Relaxed structures: Mo5B2Si

Hydrostatic pressure was applied to Mo5B2Si. The atoms and the lattice relaxed at each pressure.

Mo5B2Si (I4/mcm), at 5 GPa, relaxed in PBEsol (GPAW):
{"group": "I4/mcm", "cell": {"a": 5.967, "c": 10.95}, "sites": [["B", "8h", 0.1217, 0.3783, 0.5], ["Mo", "4c", 0, 0, 0], ["Mo", "16l", 0.1637, 0.3363, 0.1398], ["Si", "4a", 0, 0, 0.25]]}

Mo5B2Si (I4/mcm), at 10 GPa, relaxed in PBEsol (GPAW):
{"group": "I4/mcm", "cell": {"a": 5.937, "c": 10.886}, "sites": [["B", "8h", 0.1218, 0.3782, 0.5], ["Mo", "4c", 0, 0, 0], ["Mo", "16l", 0.1636, 0.3364, 0.1401], ["Si", "4a", 0, 0, 0.25]]}

Mo5B2Si (I4/mcm), at 15 GPa, relaxed in PBEsol (GPAW):
{"group": "I4/mcm", "cell": {"a": 5.91, "c": 10.828}, "sites": [["B", "8h", 0.1218, 0.3782, 0.5], ["Mo", "4c", 0, 0, 0], ["Mo", "16l", 0.1635, 0.3365, 0.1404], ["Si", "4a", 0, 0, 0.25]]}

Mo5B2Si (I4/mcm), at 20 GPa, relaxed in PBEsol (GPAW):
{"group": "I4/mcm", "cell": {"a": 5.884, "c": 10.773}, "sites": [["B", "8h", 0.1219, 0.3781, 0.5], ["Mo", "4c", 0, 0, 0], ["Mo", "16l", 0.1635, 0.3365, 0.1406], ["Si", "4a", 0, 0, 0.25]]}

Mo5B2Si (I4/mcm), at 20 GPa, relaxed in r2SCAN (GPAW):
{"group": "I4/mcm", "cell": {"a": 5.91, "c": 10.846}, "sites": [["B", "8h", 0.1207, 0.3793, 0.5], ["Mo", "4c", 0, 0, 0], ["Mo", "16l", 0.1641, 0.3359, 0.1402], ["Si", "4a", 0, 0, 0.25]]}
